Relaxed structures: BaMgAuZn

One point defect at a time was put into BaMgAuZn: Mg vacancy; Au vacancy; Mg-on-Au antisite. The perfect cell has 32 atoms. Its lattice was held, and the atoms relaxed.

BaMgAuZn (R3m), relaxed in r2SCAN:
{"group": "R3m", "cell": {"a": 4.704, "c": 17.158}, "sites": [["Au", "3a", 0, 0, 0.8089], ["Ba", "3a", 0, 0, 0], ["Mg", "3a", 0, 0, 0.4933], ["Zn", "3a", 0, 0, 0.1932]]}

BaMgAuZn (R3m), relaxed in PBEsol:
{"group": "R3m", "cell": {"a": 4.679, "c": 16.72}, "sites": [["Au", "3a", 0, 0, 0.192], ["Ba", "3a", 0, 0, 0], ["Mg", "3a", 0, 0, 0.5073], ["Zn", "3a", 0, 0, 0.8053]]}

A neutral Mg vacancy in BaMgAuZn (R3m), 32-atom cell, relaxed in r2SCAN:
{"group": "R3m", "cell": {"a": 9.407, "c": 34.316}, "sites": [["Au", "3a", 0, 0, 0.3982], ["Au", "3a", 0, 0, 0.905], ["Au", "9b", 0.0001, 0.5, 0.9045], ["Au", "9b", 0.1673, 0.3347, 0.7386], ["Ba", "3a", 0, 0, 0.0004], ["Ba", "3a", 0, 0, 0.4967], ["Ba", "9b", 0.1675, 0.3351, 0.8344], ["Ba", "9b", 0.1699, 0.3398, 0.3338], ["Mg", "3a", 0, 0, 0.2483], ["Mg", "9b", 0.0003, 0.5001, 0.2461], ["Mg", "9b", 0.1698, 0.3395, 0.0798], ["Zn", "3a", 0, 0, 0.0989], ["Zn", "3a", 0, 0, 0.5947], ["Zn", "9b", 0.0005, 0.5003, 0.5975], ["Zn", "9b", 0.1866, 0.3732, 0.4296]]}

A neutral Mg vacancy in BaMgAuZn (R3m), 32-atom cell, relaxed in PBEsol:
{"group": "R3m", "cell": {"a": 9.358, "c": 33.44}, "sites": [["Au", "3a", 0, 0, 0.1021], ["Au", "3a", 0, 0, 0.5955], ["Au", "9b", 0.0006, 0.5003, 0.0953], ["Au", "9b", 0.1667, 0.3334, 0.9294], ["Ba", "3a", 0, 0, 0.0033], ["Ba", "3a", 0, 0, 0.4995], ["Ba", "9b", 0.0025, 0.5013, 0.9987], ["Ba", "9b", 0.0068, 0.5034, 0.4997], ["Mg", "3a", 0, 0, 0.2517], ["Mg", "9b", 0.0063, 0.5032, 0.7535], ["Mg", "9b", 0.1667, 0.3334, 0.5875], ["Zn", "3a", 0, 0, 0.4006], ["Zn", "3a", 0, 0, 0.905], ["Zn", "9b", 0.0419, 0.5209, 0.4033], ["Zn", "9b", 0.1669, 0.3339, 0.235]]}

A neutral Au vacancy in BaMgAuZn (R3m), 32-atom cell, relaxed in r2SCAN:
{"group": "R3m", "cell": {"a": 9.407, "c": 34.316}, "sites": [["Au", "3a", 0, 0, 0.4042], ["Au", "9b", 0.1667, 0.3334, 0.7377], ["Au", "9b", 0.167, 0.3341, 0.2372], ["Ba", "3a", 0, 0, 0.5], ["Ba", "3a", 0, 0, 0.9962], ["Ba", "9b", 0.1674, 0.3348, 0.3336], ["Ba", "9b", 0.1704, 0.3407, 0.8325], ["Mg", "3a", 0, 0, 0.2459], ["Mg", "3a", 0, 0, 0.7485], ["Mg", "9b", 0.1668, 0.3335, 0.0792], ["Mg", "9b", 0.1704, 0.3409, 0.5817], ["Zn", "3a", 0, 0, 0.0951], ["Zn", "3a", 0, 0, 0.5955], ["Zn", "9b", 0.0006, 0.5003, 0.097], ["Zn", "9b", 0.1699, 0.3399, 0.9317]]}

A neutral Au vacancy in BaMgAuZn (R3m), 32-atom cell, relaxed in PBEsol:
{"group": "R3m", "cell": {"a": 9.358, "c": 33.44}, "sites": [["Au", "3a", 0, 0, 0.5962], ["Au", "9b", 0, 0.5, 0.5962], ["Au", "9b", 0.0017, 0.5009, 0.0963], ["Ba", "3a", 0, 0, 0.0033], ["Ba", "3a", 0, 0, 0.5], ["Ba", "9b", 0.002, 0.501, 0.9998], ["Ba", "9b", 0.0073, 0.5037, 0.5007], ["Mg", "3a", 0, 0, 0.252], ["Mg", "3a", 0, 0, 0.7543], ["Mg", "9b", 0.0002, 0.5001, 0.2546], ["Mg", "9b", 0.0109, 0.5054, 0.7523], ["Zn", "3a", 0, 0, 0.4039], ["Zn", "3a", 0, 0, 0.9042], ["Zn", "9b", 0.0069, 0.5035, 0.4008], ["Zn", "9b", 0.167, 0.334, 0.2356]]}

A neutral Mg-on-Au antisite in BaMgAuZn (R3m), 32-atom cell, relaxed in r2SCAN:
{"group": "R3m", "cell": {"a": 9.407, "c": 34.316}, "sites": [["Au", "3a", 0, 0, 0.4055], ["Au", "9b", 0.0007, 0.5004, 0.4035], ["Au", "9b", 0.0032, 0.5016, 0.9047], ["Ba", "3a", 0, 0, 0.0008], ["Ba", "3a", 0, 0, 0.5012], ["Ba", "9b", 0.167, 0.334, 0.3339], ["Ba", "9b", 0.1734, 0.3468, 0.8314], ["Mg", "3a", 0, 0, 0.2487], ["Mg", "3a", 0, 0, 0.7489], ["Mg", "3a", 0, 0, 0.8993], ["Mg", "9b", 0.0113, 0.5057, 0.2488], ["Mg", "9b", 0.1668, 0.3336, 0.0796], ["Zn", "3a", 0, 0, 0.0959], ["Zn", "3a", 0, 0, 0.5989], ["Zn", "9b", 0.0011, 0.5006, 0.0967], ["Zn", "9b", 0.0017, 0.5009, 0.5955]]}

A neutral Mg-on-Au antisite in BaMgAuZn (R3m), 32-atom cell, relaxed in PBEsol:
{"group": "R3m", "cell": {"a": 9.358, "c": 33.44}, "sites": [["Au", "3a", 0, 0, 0.5948], ["Au", "9b", 0.1671, 0.3341, 0.9302], ["Au", "9b", 0.1681, 0.3362, 0.4288], ["Ba", "3a", 0, 0, 0.0005], ["Ba", "3a", 0, 0, 0.4988], ["Ba", "9b", 0.0013, 0.5007, 0.9992], ["Ba", "9b", 0.0166, 0.5083, 0.5018], ["Mg", "3a", 0, 0, 0.1039], ["Mg", "3a", 0, 0, 0.2503], ["Mg", "3a", 0, 0, 0.7509], ["Mg", "9b", 0.0002, 0.5001, 0.2545], ["Mg", "9b", 0.1717, 0.3434, 0.0846], ["Zn", "3a", 0, 0, 0.4006], ["Zn", "3a", 0, 0, 0.9043], ["Zn", "9b", 0.1672, 0.3345, 0.2355], ["Zn", "9b", 0.1674, 0.3348, 0.737]]}
